Relaxed structures: InSb

The outermost plane of Sb on both faces of a (100) film of InSb was replaced by N, P or As. The film has 8 atoms in its cell. They relaxed, at the in-plane lattice that an earlier step gave it.

A (100) film of InSb, about 12 Å thick, relaxed in PBEsol (VASP):
8
Lattice="5.8073 0 0 0 3.1718 0 0 0 21.7111" pbc="T T F"
Sb 2.904 1.982 6.167
In 0 1.982 6.986
In 2.904 0.399 8.875
Sb 0 0.395 9.673
Sb 2.904 1.981 12.038
In 0 1.985 12.836
In 2.904 0.396 14.725
Sb 0 0.396 15.544

A (100) film of InSb, about 12 Å thick, with N for the outermost Sb, relaxed in PBEsol (VASP):
8
Lattice="5.8073 0 0 0 3.1718 0 0 0 22.3766" pbc="T T F"
In 0 1.984 7.616
N 2.904 1.989 7.719
In 2.904 0.403 9.003
Sb 0 0.38 10.531
Sb 2.904 1.966 11.846
In 0 1.989 13.373
N 0 0.404 14.658
In 2.904 0.399 14.761

A (100) film of InSb, about 12 Å thick, with P for the outermost Sb, relaxed in PBEsol (VASP):
8
Lattice="5.8073 0 0 0 3.1718 0 0 0 22.3766" pbc="T T F"
P 2.904 1.983 7.235
In 0 1.982 7.464
In 2.904 0.397 9.362
Sb 0 0.397 10.154
Sb 2.904 1.982 12.222
In 0 1.983 13.014
In 2.904 0.396 14.913
P 0 0.397 15.141

A (100) film of InSb, about 12 Å thick, with As for the outermost Sb, relaxed in PBEsol (VASP):
8
Lattice="5.8073 0 0 0 3.1718 0 0 0 22.3766" pbc="T T F"
As 2.904 1.982 7.067
In 0 1.985 7.378
In 2.904 0.396 9.413
Sb 0 0.395 10.068
Sb 2.904 1.981 12.309
In 0 1.981 12.964
In 2.904 0.399 14.999
As 0 0.396 15.31
